Relaxed structures: GeSSe

In GeSSe, every Ge atom was replaced by Si, Sn or Hf. Each began in the structure of GeSSe, and the atoms and the lattice relaxed within its symmetry.

GeSSe (started in P2), relaxed in rev-vdW-DF2 (VASP) (doubtful: it relaxed to a cell whose proportions differ from the given one's by over 8%):
{"group": "Pmm2", "cell": {"a": 3.535, "b": 3.657, "c": 5.647}, "sites": [["Ge", "1b", 0, 0.5, 0.0005], ["S", "1d", 0.5, 0.5, 0.2541], ["Se", "1a", 0, 0, 0.7269]]}

GeSSe (started in P2), relaxed in LDA (GPAW):
{"group": "Pmm2", "cell": {"a": 3.468, "b": 3.594, "c": 5.416}, "sites": [["Ge", "1b", 0, 0.5, 0.0004], ["S", "1d", 0.5, 0.5, 0.2646], ["Se", "1a", 0, 0, 0.7165]]}

GeSSe (started in P2), relaxed in HSE06+D3(BJ) (VASP):
{"group": "Pmm2", "cell": {"a": 3.484, "b": 3.591, "c": 5.604}, "sites": [["Ge", "1b", 0, 0.5, 0.0005], ["S", "1d", 0.5, 0.5, 0.2501], ["Se", "1a", 0, 0, 0.7309]]}

SiSSe (Pmm2), relaxed in r2SCAN+D3(BJ) (VASP):
{"group": "Pmm2", "cell": {"a": 3.405, "b": 3.507, "c": 5.724}, "sites": [["S", "1d", 0.5, 0.5, 0.2338], ["Se", "1a", 0, 0, 0.7465], ["Si", "1b", 0, 0.5, 0.0011]]}

SiSSe (started in Pmm2), relaxed in LDA (GPAW):
{"group": "P2", "cell": {"a": 3.377, "b": 5.517, "c": 3.478, "beta": 90.04}, "sites": [["S", "1b", 0, 0.2455, 0.5], ["Se", "1c", 0.5, 0.7348, 0], ["Si", "1d", 0.5, 0.0012, 0.5]]}

SiSSe (Pmm2), relaxed in HSE06+D3(BJ) (VASP):
{"group": "Pmm2", "cell": {"a": 3.373, "b": 3.473, "c": 5.572}, "sites": [["S", "1d", 0.5, 0.5, 0.2399], ["Se", "1a", 0, 0, 0.7403], ["Si", "1b", 0, 0.5, 0.0013]]}

SnSSe (P2), relaxed in r2SCAN+D3(BJ) (VASP):
{"group": "P2", "cell": {"a": 3.765, "b": 5.813, "c": 3.879, "beta": 90.02}, "sites": [["S", "1d", 0.5, 0.7376, 0.5], ["Se", "1a", 0, 0.2809, 0], ["Sn", "1b", 0, 0, 0.5]]}

SnSSe (started in P2), relaxed in rev-vdW-DF2 (VASP) (doubtful: it relaxed to a cell whose proportions differ from the given one's by over 8%):
{"group": "Pmm2", "cell": {"a": 3.786, "b": 3.912, "c": 5.736}, "sites": [["S", "1d", 0.5, 0.5, 0.2711], ["Se", "1a", 0, 0, 0.7104], ["Sn", "1b", 0, 0.5, 0.9999]]}

SnSSe (started in P2), relaxed in LDA (GPAW):
{"group": "Pmm2", "cell": {"a": 3.716, "b": 3.841, "c": 5.512}, "sites": [["S", "1d", 0.5, 0.5, 0.2793], ["Se", "1a", 0, 0, 0.7025], ["Sn", "1b", 0, 0.5, 0.9998]]}

SnSSe (started in P2), relaxed in HSE06+D3(BJ) (VASP):
{"group": "Pmm2", "cell": {"a": 3.725, "b": 3.839, "c": 5.655}, "sites": [["S", "1d", 0.5, 0.5, 0.2687], ["Se", "1a", 0, 0, 0.7127], ["Sn", "1b", 0, 0.5, 0.0001]]}

HfSSe (P2), relaxed in r2SCAN+D3(BJ) (VASP):
{"group": "P2", "cell": {"a": 3.87, "b": 5.747, "c": 3.931, "beta": 90.01}, "sites": [["Hf", "1b", 0, 0.997, 0.5], ["S", "1d", 0.5, 0.7534, 0.5], ["Se", "1a", 0, 0.2681, 0]]}

HfSSe (started in P2), relaxed in rev-vdW-DF2 (VASP) (doubtful: it relaxed to a cell whose proportions differ from the given one's by over 8%):
{"group": "Pmm2", "cell": {"a": 3.864, "b": 3.918, "c": 5.737}, "sites": [["Hf", "1b", 0, 0.5, 0.0036], ["S", "1d", 0.5, 0.5, 0.2515], ["Se", "1a", 0, 0, 0.7264]]}

HfSSe (P2), relaxed in LDA (GPAW):
{"group": "P2", "cell": {"a": 3.801, "b": 5.575, "c": 3.848, "beta": 90.02}, "sites": [["Hf", "1d", 0.5, 0.0035, 0.5], ["S", "1b", 0, 0.2574, 0.5], ["Se", "1c", 0.5, 0.7206, 0]]}

HfSSe (P2), relaxed in HSE06+D3(BJ) (VASP):
{"group": "P2", "cell": {"a": 3.828, "b": 5.567, "c": 3.88, "beta": 90.02}, "sites": [["Hf", "1d", 0.5, 0.0036, 0.5], ["S", "1b", 0, 0.2566, 0.5], ["Se", "1c", 0.5, 0.7213, 0]]}

SiSSe (P2), held on the lattice of GeSSe, relaxed in r2SCAN+D3(BJ) (VASP):
{"group": "P2", "cell": {"a": 3.513, "b": 5.718, "c": 3.62, "beta": 90.02}, "sites": [["S", "1b", 0, 0.2294, 0.5], ["Se", "1c", 0.5, 0.7509, 0], ["Si", "1d", 0.5, 0.0011, 0.5]]}

SiSSe (P2), held on the lattice of GeSSe, relaxed in rev-vdW-DF2 (VASP) (doubtful: it relaxed to a cell whose proportions differ from the given one's by over 8%):
{"group": "P2", "cell": {"a": 3.535, "b": 5.648, "c": 3.657, "beta": 90.1}, "sites": [["S", "1b", 0, 0.2363, 0.5], ["Se", "1c", 0.5, 0.744, 0], ["Si", "1d", 0.5, 0.0012, 0.5]]}

SiSSe (started in P2), held on the lattice of GeSSe, relaxed in LDA (GPAW):
{"group": "Pmm2", "cell": {"a": 3.468, "b": 3.594, "c": 5.416}, "sites": [["S", "1d", 0.5, 0.5, 0.2453], ["Se", "1a", 0, 0, 0.7353], ["Si", "1b", 0, 0.5, 0.0009]]}

SiSSe (started in P2), held on the lattice of GeSSe, relaxed in HSE06+D3(BJ) (VASP):
{"group": "Pmm2", "cell": {"a": 3.483, "b": 3.59, "c": 5.606}, "sites": [["S", "1d", 0.5, 0.5, 0.2336], ["Se", "1a", 0, 0, 0.7466], ["Si", "1b", 0, 0.5, 0.0013]]}
